Relaxed structures: SrS

Hydrostatic pressure was applied to SrS. The atoms and the lattice relaxed at each pressure.

SrS (Pm-3m), unstable to distortion according to a learned potential, relaxed in HSE06 (our DFT code):
{"group": "Pm-3m", "cell": {"a": 3.645}, "sites": [["S", "1b", 0.5, 0.5, 0.5], ["Sr", "1a", 0, 0, 0]]}

SrS (Pm-3m), unstable to distortion according to a learned potential, relaxed in PBEsol (our DFT code):
{"group": "Pm-3m", "cell": {"a": 3.604}, "sites": [["S", "1b", 0.5, 0.5, 0.5], ["Sr", "1a", 0, 0, 0]]}

SrS (Pm-3m), unstable to distortion according to a learned potential, relaxed in r2SCAN (our DFT code):
{"group": "Pm-3m", "cell": {"a": 3.651}, "sites": [["S", "1b", 0.5, 0.5, 0.5], ["Sr", "1a", 0, 0, 0]]}

SrS (Pm-3m), unstable to distortion according to a learned potential, relaxed in AM05 (Quantum ESPRESSO):
{"group": "Pm-3m", "cell": {"a": 3.619}, "sites": [["S", "1b", 0.5, 0.5, 0.5], ["Sr", "1a", 0, 0, 0]]}

SrS (Pm-3m), at 1.5 GPa, relaxed in HSE06 (our DFT code):
{"group": "Pm-3m", "cell": {"a": 3.614}, "sites": [["S", "1b", 0.5, 0.5, 0.5], ["Sr", "1a", 0, 0, 0]]}

SrS (Pm-3m), at 1.5 GPa, relaxed in PBEsol (our DFT code):
{"group": "Pm-3m", "cell": {"a": 3.575}, "sites": [["S", "1b", 0.5, 0.5, 0.5], ["Sr", "1a", 0, 0, 0]]}

SrS (Pm-3m), at 1.5 GPa, relaxed in r2SCAN (our DFT code):
{"group": "Pm-3m", "cell": {"a": 3.621}, "sites": [["S", "1b", 0.5, 0.5, 0.5], ["Sr", "1a", 0, 0, 0]]}

SrS (Pm-3m), at 1.5 GPa, relaxed in AM05 (Quantum ESPRESSO):
{"group": "Pm-3m", "cell": {"a": 3.587}, "sites": [["S", "1b", 0.5, 0.5, 0.5], ["Sr", "1a", 0, 0, 0]]}

SrS (Pm-3m), at 3 GPa, relaxed in HSE06 (our DFT code):
{"group": "Pm-3m", "cell": {"a": 3.586}, "sites": [["S", "1b", 0.5, 0.5, 0.5], ["Sr", "1a", 0, 0, 0]]}

SrS (Pm-3m), at 3 GPa, relaxed in PBEsol (our DFT code):
{"group": "Pm-3m", "cell": {"a": 3.548}, "sites": [["S", "1b", 0.5, 0.5, 0.5], ["Sr", "1a", 0, 0, 0]]}

SrS (Pm-3m), at 3 GPa, relaxed in r2SCAN (our DFT code):
{"group": "Pm-3m", "cell": {"a": 3.593}, "sites": [["S", "1b", 0.5, 0.5, 0.5], ["Sr", "1a", 0, 0, 0]]}

SrS (Pm-3m), at 3 GPa, relaxed in AM05 (Quantum ESPRESSO):
{"group": "Pm-3m", "cell": {"a": 3.559}, "sites": [["S", "1b", 0.5, 0.5, 0.5], ["Sr", "1a", 0, 0, 0]]}

SrS (Pm-3m), at 4.5 GPa, relaxed in HSE06 (our DFT code):
{"group": "Pm-3m", "cell": {"a": 3.561}, "sites": [["S", "1b", 0.5, 0.5, 0.5], ["Sr", "1a", 0, 0, 0]]}

SrS (Pm-3m), at 4.5 GPa, relaxed in PBEsol (our DFT code):
{"group": "Pm-3m", "cell": {"a": 3.524}, "sites": [["S", "1b", 0.5, 0.5, 0.5], ["Sr", "1a", 0, 0, 0]]}

SrS (Pm-3m), at 4.5 GPa, relaxed in r2SCAN (our DFT code):
{"group": "Pm-3m", "cell": {"a": 3.569}, "sites": [["S", "1b", 0.5, 0.5, 0.5], ["Sr", "1a", 0, 0, 0]]}

SrS (Pm-3m), at 4.5 GPa, relaxed in AM05 (Quantum ESPRESSO):
{"group": "Pm-3m", "cell": {"a": 3.534}, "sites": [["S", "1b", 0.5, 0.5, 0.5], ["Sr", "1a", 0, 0, 0]]}
